Ca2Mg2SiGe (Pmc21)

This crystal was built from BaMgSi (Pnma) by replacing 50% of the Si by Ge in an ordered pattern, then replacing Ba by Ca.

How was it computed?
We optimised the atoms and lattice with plane-wave r2SCAN in VASP, keeping the symmetry. We then ran the hybrid HSE06 (VASP) on the result. For comparison we relaxed it with PBEsol (VASP) and the machine-learned potential MACE-MPA-0.

Computing times, on virtual CPUs of a shared Intel Xeon server
Method | k-points | One run
r2SCAN (VASP) | 3×5×3 | not given
PBEsol (VASP) | 3×5×3 | not given
r2SCAN+D3(BJ) (GPAW) | 3×5×3 | 6.1 min on 6 CPUs
B3LYP (VASP) | 2×3×2 | not given
HSE06 (VASP) | 2×3×2 | not given
MACE-MPA-0 | n/a | under 1 s on 1 CPU
One run is the wall time to compute the 12-atom cell from scratch, at fixed geometry with those k-points, plus any analysis of its bands, orbitals and charges, which differs between methods.

Optical values are for the mean permittivity over polarisations, from direct transitions, broadened by 0.1 eV or more, and lack excitons, local fields and phonons. They have a k-mesh of their own (6×8×6), which can leave them a few per cent off. For HSE06 they come from the transitions of r2SCAN, all moved by the difference between the direct gaps, which can jump by a few tenths of an eV where that gap changes its k-point or its bands. The onset of absorption is not the band gap. In tests on known crystals, it was typically 23% too low in PBEsol and 8% too low in r2SCAN, but 9% too high with the hybrid HSE06. In tests on known crystals, the index and extinction at 193 nm were typically 0.1 off, and at times 0.6. A method whose gap is too narrow can find absorption in a crystal that is really transparent at that wavelength.

Where are the atoms?
data_Ca2Mg2SiGe
_symmetry_space_group_name_H-M 'Pmc21'
_symmetry_Int_Tables_number 26
_cell_length_a 4.439
_cell_length_b 8.283
_cell_length_c 7.486
_cell_angle_alpha 90
_cell_angle_beta 90
_cell_angle_gamma 90
loop_
_atom_site_label
_atom_site_fract_x
_atom_site_fract_y
_atom_site_fract_z
Mg1 0.5 0.1873 0.8562
Mg2 0 0.3153 0.1425
Ge1 0.5 0.1362 0.2297
Si1 0 0.6359 0.2715
Ca1 0.5 0.4313 0.481
Ca2 0 0.0687 0.5191

What does the calculation predict?
Property | r2SCAN | HSE06 | PBEsol | MACE-MPA-0
Band gap (eV) | 0.15 | 0.26 | 0.00 | n/a
Formation energy (eV/atom) | −0.576 | n/a | −0.530 | −0.514
Volume per atom (Å³) | 22.94 | n/a | 22.50 | 23.13
Onset of strong absorption (10 per μm), in eV | 1.54 | 1.68 | n/a | n/a
Reflectance at 589 nm (%) | 51.4 | 51.3 | 61.3 | n/a
Refractive index at 589 nm | 5.09 | 5.25 | 4.73 | n/a
Extinction coefficient at 193 nm | 1.91 | 1.99 | 1.86 | n/a
Bulk modulus (GPa) | n/a | n/a | n/a | 51

What is known of its stability?
At 0 K, MACE-MPA-0 finds no imaginary vibration in a supercell of 24 atoms.